Relaxed structures: TiAs

Biaxial strain was applied to TiAs in the (0001) plane. Positive strain is tensile. The atoms and the rest of the lattice relaxed, so that the only stress is the imposed one.

TiAs (P63/mmc), relaxed in r2SCAN (our DFT code):
{"group": "P6_3/mmc", "cell": {"a": 3.67, "c": 6.041}, "sites": [["As", "2c", "1/3", "2/3", 0.25], ["Ti", "2a", 0, 0, 0]]}

TiAs (P63/mmc), relaxed in optB86b-vdW (VASP):
{"group": "P6_3/mmc", "cell": {"a": 3.651, "c": 6.077}, "sites": [["As", "2c", "1/3", "2/3", 0.25], ["Ti", "2a", 0, 0, 0]]}

TiAs (P63/mmc), relaxed in MS2 (VASP):
{"group": "P6_3/mmc", "cell": {"a": 3.632, "c": 6.066}, "sites": [["As", "2c", "1/3", "2/3", 0.25], ["Ti", "2a", 0, 0, 0]]}

TiAs (P63/mmc), -0.8% biaxial strain in the (0001) plane, relaxed in r2SCAN (our DFT code):
{"group": "P6_3/mmc", "cell": {"a": 3.641, "c": 6.086}, "sites": [["As", "2c", "1/3", "2/3", 0.25], ["Ti", "2a", 0, 0, 0]]}

TiAs (P63/mmc), -0.8% biaxial strain in the (0001) plane, relaxed in MS2 (VASP):
{"group": "P6_3/mmc", "cell": {"a": 3.603, "c": 6.118}, "sites": [["As", "2c", "1/3", "2/3", 0.25], ["Ti", "2a", 0, 0, 0]]}

TiAs (P63/mmc), +0.8% biaxial strain in the (0001) plane, relaxed in r2SCAN (our DFT code):
{"group": "P6_3/mmc", "cell": {"a": 3.7, "c": 5.996}, "sites": [["As", "2c", "1/3", "2/3", 0.25], ["Ti", "2a", 0, 0, 0]]}

TiAs (P63/mmc), +0.8% biaxial strain in the (0001) plane, relaxed in MS2 (VASP):
{"group": "P6_3/mmc", "cell": {"a": 3.661, "c": 6.02}, "sites": [["As", "2c", "1/3", "2/3", 0.25], ["Ti", "2a", 0, 0, 0]]}

TiAs (P63/mmc), +1.6% biaxial strain in the (0001) plane, relaxed in r2SCAN (our DFT code):
{"group": "P6_3/mmc", "cell": {"a": 3.729, "c": 5.953}, "sites": [["As", "2c", "1/3", "2/3", 0.25], ["Ti", "2a", 0, 0, 0]]}

TiAs (P63/mmc), +1.6% biaxial strain in the (0001) plane, relaxed in optB86b-vdW (VASP):
{"group": "P6_3/mmc", "cell": {"a": 3.709, "c": 5.986}, "sites": [["As", "2c", "1/3", "2/3", 0.25], ["Ti", "2a", 0, 0, 0]]}

TiAs (P63/mmc), +1.6% biaxial strain in the (0001) plane, relaxed in MS2 (VASP):
{"group": "P6_3/mmc", "cell": {"a": 3.69, "c": 5.976}, "sites": [["As", "2c", "1/3", "2/3", 0.25], ["Ti", "2a", 0, 0, 0]]}

TiAs (P63/mmc), +1.6% biaxial strain in the (0001) plane, other dimensions held, relaxed in r2SCAN (our DFT code):
{"group": "P6_3/mmc", "cell": {"a": 3.729, "c": 6.041}, "sites": [["As", "2c", "1/3", "2/3", 0.25], ["Ti", "2a", 0, 0, 0]]}

TiAs (P63/mmc), +1.6% biaxial strain in the (0001) plane, other dimensions held, relaxed in MS2 (VASP):
{"group": "P6_3/mmc", "cell": {"a": 3.69, "c": 6.067}, "sites": [["As", "2c", "1/3", "2/3", 0.25], ["Ti", "2a", 0, 0, 0]]}
